Computed properties of CsAg3Br4 (Pm-3m)

This crystal was derived from AgBr (Fm-3m) by replacing 25% of the Ag by Cs in an ordered pattern.

We optimised the atoms and lattice with plane-wave r2SCAN in VASP, keeping the symmetry. We then ran the hybrid HSE06 (Quantum ESPRESSO) on the result. For comparison we relaxed it with PBEsol (Quantum ESPRESSO).

Computing times, on virtual CPUs of a shared Intel Xeon server
Method | k-points | One run
r2SCAN (VASP) | 4×4×4 | not given
PBEsol (Quantum ESPRESSO) | 4×4×4 | 2.7 min on 2 CPUs
r2SCAN+D3(BJ) (GPAW) | 4×4×4 | not given
TASK (GPAW) | 4×4×4 | not given
B1WC (VASP) | 3×3×3 | not given
HSE06 (Quantum ESPRESSO) | 3×3×3 | 5.6 min on 16 CPUs
One run is the wall time to compute the 8-atom cell from scratch, at fixed geometry with those k-points, plus any analysis of its bands, orbitals and charges, which differs between methods.

A machine-learned potential finds that this structure, once disturbed, distorts and gains at least 242 meV per atom. The formation energy's elemental references include the Br2 molecule.

The crystal is cubic, Pm-3m (No. 221), with a = 6.273 Å. Its sites are Br 1b (1/2, 1/2, 1/2), 3d (0, 0, 1/2); Cs 1a (0, 0, 0); Ag 3c (0, 1/2, 1/2). Cs has 6 Br at 3.14 Å; Ag has 6 Br at 3.14 Å.

At 0 K, PBEsol finds it unstable, with imaginary vibration at the zone centre (down to 71i cm⁻¹).

Property | Method and value
Band gap (eV) | r2SCAN gives 1.47, HSE06 gives 2.03, PBEsol gives 0.73
Formation energy (eV/atom) | r2SCAN gives −0.671, PBEsol gives −0.501
Volume per atom (Å³) | r2SCAN gives 30.85, PBEsol gives 28.85
Bulk modulus (GPa) | PBEsol gives 31
Harmonic-mean electron mass (m_e) | r2SCAN gives 0.258
Harmonic-mean hole mass (m_e) | r2SCAN gives 0.84

In r2SCAN the gap is indirect; the valence edge is mainly Br p and Ag d; the conduction edge is mainly Ag s. TASK in the program GPAW disagrees on the band gap, giving 2.70 eV. LDA in the program VASP disagrees on the harmonic-mean hole mass, giving 0.60 m_e.